Relaxed structures: BaSr2Ti3O9

Biaxial strain was applied to BaSr2Ti3O9 in the (001) plane. Positive strain is tensile. The atoms and the rest of the lattice relaxed, so that the only stress is the imposed one.

BaSr2Ti3O9 (P4/mmm), -1.6% biaxial strain in the (001) plane, relaxed in r2SCAN (VASP):
{"group": "P4/mmm", "cell": {"a": 3.879, "c": 11.954}, "sites": [["Ba", "1b", 0, 0, 0.5], ["O", "1d", 0.5, 0.5, 0.5], ["O", "2f", 0, 0.5, 0], ["O", "2h", 0.5, 0.5, 0.1647], ["O", "4i", 0, 0.5, 0.3268], ["Sr", "2g", 0, 0, 0.1645], ["Ti", "1c", 0.5, 0.5, 0], ["Ti", "2h", 0.5, 0.5, 0.3288]]}

BaSr2Ti3O9 (P4/mmm), -1.6% biaxial strain in the (001) plane, relaxed in PBEsol (Quantum ESPRESSO):
{"group": "P4/mmm", "cell": {"a": 3.853, "c": 11.868}, "sites": [["Ba", "1b", 0, 0, 0.5], ["O", "1d", 0.5, 0.5, 0.5], ["O", "2f", 0, 0.5, 0], ["O", "2h", 0.5, 0.5, 0.1647], ["O", "4i", 0, 0.5, 0.3267], ["Sr", "2g", 0, 0, 0.1644], ["Ti", "1c", 0.5, 0.5, 0], ["Ti", "2h", 0.5, 0.5, 0.3288]]}

BaSr2Ti3O9 (P4/mmm), -0.8% biaxial strain in the (001) plane, relaxed in r2SCAN (VASP):
{"group": "P4/mmm", "cell": {"a": 3.91, "c": 11.888}, "sites": [["Ba", "1b", 0, 0, 0.5], ["O", "1d", 0.5, 0.5, 0.5], ["O", "2f", 0, 0.5, 0], ["O", "2h", 0.5, 0.5, 0.1647], ["O", "4i", 0, 0.5, 0.3269], ["Sr", "2g", 0, 0, 0.1645], ["Ti", "1c", 0.5, 0.5, 0], ["Ti", "2h", 0.5, 0.5, 0.3289]]}

BaSr2Ti3O9 (P4/mmm), -0.8% biaxial strain in the (001) plane, relaxed in PBEsol (Quantum ESPRESSO):
{"group": "P4/mmm", "cell": {"a": 3.885, "c": 11.805}, "sites": [["Ba", "1b", 0, 0, 0.5], ["O", "1d", 0.5, 0.5, 0.5], ["O", "2f", 0, 0.5, 0], ["O", "2h", 0.5, 0.5, 0.1647], ["O", "4i", 0, 0.5, 0.3268], ["Sr", "2g", 0, 0, 0.1645], ["Ti", "1c", 0.5, 0.5, 0], ["Ti", "2h", 0.5, 0.5, 0.3289]]}

BaSr2Ti3O9 (P4/mmm), +0.8% biaxial strain in the (001) plane, relaxed in r2SCAN (VASP):
{"group": "P4/mmm", "cell": {"a": 3.973, "c": 11.766}, "sites": [["Ba", "1b", 0, 0, 0.5], ["O", "1d", 0.5, 0.5, 0.5], ["O", "2f", 0, 0.5, 0], ["O", "2h", 0.5, 0.5, 0.1649], ["O", "4i", 0, 0.5, 0.327], ["Sr", "2g", 0, 0, 0.1646], ["Ti", "1c", 0.5, 0.5, 0], ["Ti", "2h", 0.5, 0.5, 0.3292]]}

BaSr2Ti3O9 (P4/mmm), +0.8% biaxial strain in the (001) plane, relaxed in PBEsol (Quantum ESPRESSO):
{"group": "P4/mmm", "cell": {"a": 3.947, "c": 11.688}, "sites": [["Ba", "1b", 0, 0, 0.5], ["O", "1d", 0.5, 0.5, 0.5], ["O", "2f", 0, 0.5, 0], ["O", "2h", 0.5, 0.5, 0.1649], ["O", "4i", 0, 0.5, 0.3269], ["Sr", "2g", 0, 0, 0.1646], ["Ti", "1c", 0.5, 0.5, 0], ["Ti", "2h", 0.5, 0.5, 0.3292]]}

BaSr2Ti3O9 (P4/mmm), +1.6% biaxial strain in the (001) plane, relaxed in r2SCAN (VASP):
{"group": "P4/mmm", "cell": {"a": 4.005, "c": 11.709}, "sites": [["Ba", "1b", 0, 0, 0.5], ["O", "1d", 0.5, 0.5, 0.5], ["O", "2f", 0, 0.5, 0], ["O", "2h", 0.5, 0.5, 0.165], ["O", "4i", 0, 0.5, 0.327], ["Sr", "2g", 0, 0, 0.1647], ["Ti", "1c", 0.5, 0.5, 0], ["Ti", "2h", 0.5, 0.5, 0.3294]]}

BaSr2Ti3O9 (P4/mmm), +1.6% biaxial strain in the (001) plane, relaxed in PBEsol (Quantum ESPRESSO):
{"group": "P4/mmm", "cell": {"a": 3.979, "c": 11.634}, "sites": [["Ba", "1b", 0, 0, 0.5], ["O", "1d", 0.5, 0.5, 0.5], ["O", "2f", 0, 0.5, 0], ["O", "2h", 0.5, 0.5, 0.165], ["O", "4i", 0, 0.5, 0.3269], ["Sr", "2g", 0, 0, 0.1647], ["Ti", "1c", 0.5, 0.5, 0], ["Ti", "2h", 0.5, 0.5, 0.3294]]}

BaSr2Ti3O9 (P4/mmm), +1.6% biaxial strain in the (001) plane, other dimensions held, relaxed in r2SCAN (VASP):
{"group": "P4/mmm", "cell": {"a": 4.005, "c": 11.824}, "sites": [["Ba", "1b", 0, 0, 0.5], ["O", "1d", 0.5, 0.5, 0.5], ["O", "2f", 0, 0.5, 0], ["O", "2h", 0.5, 0.5, 0.1649], ["O", "4i", 0, 0.5, 0.327], ["Sr", "2g", 0, 0, 0.1647], ["Ti", "1c", 0.5, 0.5, 0], ["Ti", "2h", 0.5, 0.5, 0.3291]]}

BaSr2Ti3O9 (P4/mmm), +1.6% biaxial strain in the (001) plane, other dimensions held, relaxed in PBEsol (Quantum ESPRESSO):
{"group": "P4/mmm", "cell": {"a": 3.979, "c": 11.744}, "sites": [["Ba", "1b", 0, 0, 0.5], ["O", "1d", 0.5, 0.5, 0.5], ["O", "2f", 0, 0.5, 0], ["O", "2h", 0.5, 0.5, 0.1649], ["O", "4i", 0, 0.5, 0.3269], ["Sr", "2g", 0, 0, 0.1647], ["Ti", "1c", 0.5, 0.5, 0], ["Ti", "2h", 0.5, 0.5, 0.3291]]}
